Crystal record: CdHgSeTe (Pm)

The starting structure is that of CdTe (F-43m), with 1/2 of the Te replaced by Se and 1/2 of the Cd replaced by Hg in one ordered arrangement.

Method
r2SCAN: meta-GGA DFT (our DFT code), gave the structure
HSE06: hybrid DFT (our DFT code), relaxed for itself
PBEsol: plane-wave DFT (our DFT code), relaxed for itself
r2SCAN+SOC: meta-GGA DFT (our DFT code), at the r2SCAN geometry

Computing times, on virtual CPUs of a shared AMD EPYC server
Method | k-points | One run
r2SCAN (our DFT code) | 4×6×3 | 85 s on 1 CPU
r2SCAN (VASP) | 4×6×3 | not given
PBEsol (our DFT code) | 4×6×3 | 53 s on 1 CPU
r2SCAN+SOC (our DFT code) | 4×6×3 | 2.1 min on 6 CPUs
sX-LDA (VASP) | 3×3×2 | not given
HSE06 (our DFT code) | 3×4×2 | 68 s on 2 CPUs
One run is the wall time to compute the 8-atom cell from scratch, at fixed geometry with those k-points, plus any analysis of its bands, orbitals and charges, which differs between methods. Semilocal runs correct the energies, forces and stresses of HSE06 (our DFT code) for a coarse k-mesh, and a single run's time leaves them out.

The HSE06 k-mesh is coarse, which can put its gap about 0.1 eV off.

Structure
Monoclinic, Pm (No. 6), with a = 6.335 Å, b = 4.513 Å, c = 9.013 Å, β = 90.0°
Se 1b (0.249, 1/2, 0.000), 1b (0.250, 1/2, 0.499)
Cd 1b (0.480, 1/2, 0.249), 1a (0.023, 0, 0.498)
Te 1a (0.747, 0, 0.252), 1a (0.752, 0, 0.748)
Hg 1a (0.011, 0, 0.002), 1b (0.487, 1/2, 0.752)

Cd has 2 Se at 2.68 to 2.69 and 2 Te at 2.82 Å; Hg has 2 Se at 2.70 to 2.73 and 2 Te at 2.81 Å.

Properties
Property | Method and value
Band gap (eV) | r2SCAN gives 0.10, HSE06 gives 0.50, PBEsol gives 0.00, r2SCAN+SOC gives 0.00
Formation energy (eV/atom) | r2SCAN gives −0.428, HSE06 gives −0.477, PBEsol gives −0.310
Volume per atom (Å³) | r2SCAN gives 32.21, HSE06 gives 32.22, PBEsol gives 31.35
Bulk modulus (GPa) | PBEsol gives 46
Harmonic-mean electron mass (m_e) | HSE06 gives 0.045
Harmonic-mean hole mass (m_e) | HSE06 gives 0.12
Shear modulus (GPa) | PBEsol gives 14

The r2SCAN gap is so narrow that the bands may be crossed or inverted.

Stability
At 0 K, r2SCAN finds no imaginary vibration at the zone centre.